Relaxed structures: WCoRu3

A uniaxial stress strained WCoRu3 along [001]. Positive strain is tensile. Indices refer to the conventional cell of the ordered crystal (Cm). On the tetragonal axes of the simpler crystal in which Ru and Co aren't told apart, [001] is of the type <100>. The atoms and the rest of the lattice relaxed, so that the only stress is the imposed one.

WCoRu3 (Cm), -0.5% uniaxial strain along [001], relaxed in r2SCAN (VASP):
{"group": "Cm", "cell": {"a": 8.393, "b": 3.774, "c": 5.929, "beta": 134.51}, "sites": [["Co", "2a", 0.3048, 0.5, 0.4049], ["Ru", "2a", 0.0928, 0.5, 0.787], ["Ru", "2a", 0.1988, 0, 0.5953], ["Ru", "2a", 0.3975, 0, 0.2074], ["W", "2a", 0.006, 0, 0.0054]]}

WCoRu3 (Cm), -0.5% uniaxial strain along [001], relaxed in PBEsol (VASP):
{"group": "Cm", "cell": {"a": 8.354, "b": 3.751, "c": 5.904, "beta": 134.56}, "sites": [["Co", "2a", 0.304, 0.5, 0.4042], ["Ru", "2a", 0.0934, 0.5, 0.7876], ["Ru", "2a", 0.199, 0, 0.5962], ["Ru", "2a", 0.398, 0, 0.2067], ["W", "2a", 0.0056, 0, 0.0052]]}

WCoRu3 (Cm), +0.5% uniaxial strain along [001], relaxed in r2SCAN (VASP):
{"group": "Cm", "cell": {"a": 8.442, "b": 3.754, "c": 5.975, "beta": 134.81}, "sites": [["Co", "2a", 0.4002, 0, 0.5958], ["Ru", "2a", 0.103, 0.5, 0.4036], ["Ru", "2a", 0.1898, 0, 0.7924], ["Ru", "2a", 0.3066, 0.5, 0.2141], ["W", "2a", 0.0003, 0, 0.994]]}

WCoRu3 (Cm), +0.5% uniaxial strain along [001], relaxed in PBEsol (VASP):
{"group": "Cm", "cell": {"a": 8.402, "b": 3.733, "c": 5.941, "beta": 134.79}, "sites": [["Co", "2a", 0.4001, 0, 0.5963], ["Ru", "2a", 0.1024, 0.5, 0.4029], ["Ru", "2a", 0.191, 0, 0.7932], ["Ru", "2a", 0.3065, 0.5, 0.2135], ["W", "2a", 0.0001, 0, 0.9942]]}

WCoRu3 (Cm), +1% uniaxial strain along [001], relaxed in r2SCAN (VASP):
{"group": "Cm", "cell": {"a": 8.465, "b": 3.745, "c": 5.97, "beta": 134.68}, "sites": [["Co", "2a", 0.4004, 0, 0.5962], ["Ru", "2a", 0.1028, 0.5, 0.4031], ["Ru", "2a", 0.1896, 0, 0.7923], ["Ru", "2a", 0.307, 0.5, 0.2147], ["W", "2a", 0.0002, 0, 0.9937]]}

WCoRu3 (Cm), +1% uniaxial strain along [001], relaxed in PBEsol (VASP):
{"group": "Cm", "cell": {"a": 8.425, "b": 3.724, "c": 5.935, "beta": 134.66}, "sites": [["Co", "2a", 0.4002, 0, 0.5964], ["Ru", "2a", 0.1022, 0.5, 0.4026], ["Ru", "2a", 0.1909, 0, 0.7931], ["Ru", "2a", 0.3069, 0.5, 0.2141], ["W", "2a", 0.4999, 0.5, 0.9938]]}

WCoRu3 (Cm), +1% uniaxial strain along [001], other dimensions held, relaxed in r2SCAN (VASP):
{"group": "Cm", "cell": {"a": 8.459, "b": 3.763, "c": 5.981, "beta": 134.64}, "sites": [["Co", "2a", 0.4002, 0, 0.5956], ["Ru", "2a", 0.1029, 0.5, 0.4034], ["Ru", "2a", 0.1896, 0, 0.7923], ["Ru", "2a", 0.3072, 0.5, 0.2149], ["W", "2a", 0.0001, 0, 0.9937]]}

WCoRu3 (Cm), +1% uniaxial strain along [001], other dimensions held, relaxed in PBEsol (VASP):
{"group": "Cm", "cell": {"a": 8.42, "b": 3.742, "c": 5.947, "beta": 134.62}, "sites": [["Co", "2a", 0.4, 0, 0.596], ["Ru", "2a", 0.1022, 0.5, 0.4028], ["Ru", "2a", 0.1909, 0, 0.7931], ["Ru", "2a", 0.3071, 0.5, 0.2142], ["W", "2a", 0.4998, 0.5, 0.9938]]}
